Relaxed structures: HfNbC2

Biaxial strain was applied to HfNbC2 in the (11-20) plane. Positive strain is tensile. Indices refer to the conventional cell of the ordered crystal (R-3m). On the cubic axes of the simpler crystal in which Nb and Hf aren't told apart, (11-20) is of the type {110}. The atoms and the rest of the lattice relaxed, so that the only stress is the imposed one.

HfNbC2 (R-3m), relaxed in LDA (SIESTA):
{"group": "R-3m", "cell": {"a": 3.176, "c": 15.617}, "sites": [["C", "6c", 0, 0, 0.2477], ["Hf", "3a", 0, 0, 0], ["Nb", "3b", 0, 0, 0.5]]}

HfNbC2 (R-3m), +1% biaxial strain in the (11-20) plane, relaxed in r2SCAN (our DFT code):
{"group": "C2/m", "cell": {"a": 5.628, "b": 3.201, "c": 5.645, "beta": 109.41}, "sites": [["C", "4i", 0.2475, 0, 0.743], ["Hf", "2a", 0, 0, 0], ["Nb", "2d", 0, 0.5, 0.5]]}

HfNbC2 (R-3m), +1% biaxial strain in the (11-20) plane, relaxed in PBEsol (our DFT code):
{"group": "C2/m", "cell": {"a": 5.589, "b": 3.177, "c": 5.605, "beta": 109.41}, "sites": [["C", "4i", 0.2473, 0, 0.7425], ["Hf", "2a", 0, 0, 0], ["Nb", "2d", 0, 0.5, 0.5]]}

HfNbC2 (R-3m), +1% biaxial strain in the (11-20) plane, relaxed in LDA (SIESTA):
{"group": "C2/m", "cell": {"a": 5.557, "b": 3.159, "c": 5.575, "beta": 109.41}, "sites": [["C", "4i", 0.2476, 0, 0.7432], ["Hf", "2a", 0, 0, 0], ["Nb", "2d", 0, 0.5, 0.5]]}

HfNbC2 (R-3m), +2% biaxial strain in the (11-20) plane, relaxed in r2SCAN (our DFT code):
{"group": "C2/m", "cell": {"a": 5.684, "b": 3.185, "c": 5.7, "beta": 109.41}, "sites": [["C", "4i", 0.2473, 0, 0.743], ["Hf", "2a", 0, 0, 0], ["Nb", "2d", 0, 0.5, 0.5]]}

HfNbC2 (R-3m), +2% biaxial strain in the (11-20) plane, relaxed in PBEsol (our DFT code):
{"group": "C2/m", "cell": {"a": 5.644, "b": 3.161, "c": 5.661, "beta": 109.41}, "sites": [["C", "4i", 0.2472, 0, 0.7425], ["Hf", "2a", 0, 0, 0], ["Nb", "2d", 0, 0.5, 0.5]]}

HfNbC2 (R-3m), +2% biaxial strain in the (11-20) plane, relaxed in LDA (SIESTA):
{"group": "C2/m", "cell": {"a": 5.612, "b": 3.143, "c": 5.63, "beta": 109.41}, "sites": [["C", "4i", 0.2475, 0, 0.7432], ["Hf", "2a", 0, 0, 0], ["Nb", "2d", 0, 0.5, 0.5]]}

HfNbC2 (R-3m), +3% biaxial strain in the (11-20) plane, relaxed in r2SCAN (our DFT code):
{"group": "C2/m", "cell": {"a": 5.74, "b": 3.171, "c": 5.756, "beta": 109.41}, "sites": [["C", "4i", 0.2471, 0, 0.743], ["Hf", "2a", 0, 0, 0], ["Nb", "2d", 0, 0.5, 0.5]]}

HfNbC2 (R-3m), +3% biaxial strain in the (11-20) plane, relaxed in PBEsol (our DFT code):
{"group": "C2/m", "cell": {"a": 5.699, "b": 3.146, "c": 5.716, "beta": 109.41}, "sites": [["C", "4i", 0.247, 0, 0.7424], ["Hf", "2a", 0, 0, 0], ["Nb", "2d", 0, 0.5, 0.5]]}

HfNbC2 (R-3m), +3% biaxial strain in the (11-20) plane, relaxed in LDA (SIESTA):
{"group": "C2/m", "cell": {"a": 5.667, "b": 3.127, "c": 5.685, "beta": 109.41}, "sites": [["C", "4i", 0.2473, 0, 0.7433], ["Hf", "2a", 0, 0, 0], ["Nb", "2d", 0, 0.5, 0.5]]}

HfNbC2 (R-3m), +3% biaxial strain in the (11-20) plane, other dimensions held, relaxed in r2SCAN (our DFT code):
{"group": "C2/m", "cell": {"a": 5.74, "b": 3.217, "c": 5.756, "beta": 109.41}, "sites": [["C", "4i", 0.2472, 0, 0.7429], ["Hf", "2a", 0, 0, 0], ["Nb", "2d", 0, 0.5, 0.5]]}

HfNbC2 (R-3m), +3% biaxial strain in the (11-20) plane, other dimensions held, relaxed in PBEsol (our DFT code):
{"group": "C2/m", "cell": {"a": 5.699, "b": 3.195, "c": 5.716, "beta": 109.41}, "sites": [["C", "4i", 0.2471, 0, 0.7423], ["Hf", "2a", 0, 0, 0], ["Nb", "2d", 0, 0.5, 0.5]]}

HfNbC2 (R-3m), +3% biaxial strain in the (11-20) plane, other dimensions held, relaxed in LDA (SIESTA):
{"group": "C2/m", "cell": {"a": 5.667, "b": 3.176, "c": 5.685, "beta": 109.41}, "sites": [["C", "4i", 0.2474, 0, 0.7432], ["Hf", "2a", 0, 0, 0], ["Nb", "2d", 0, 0.5, 0.5]]}
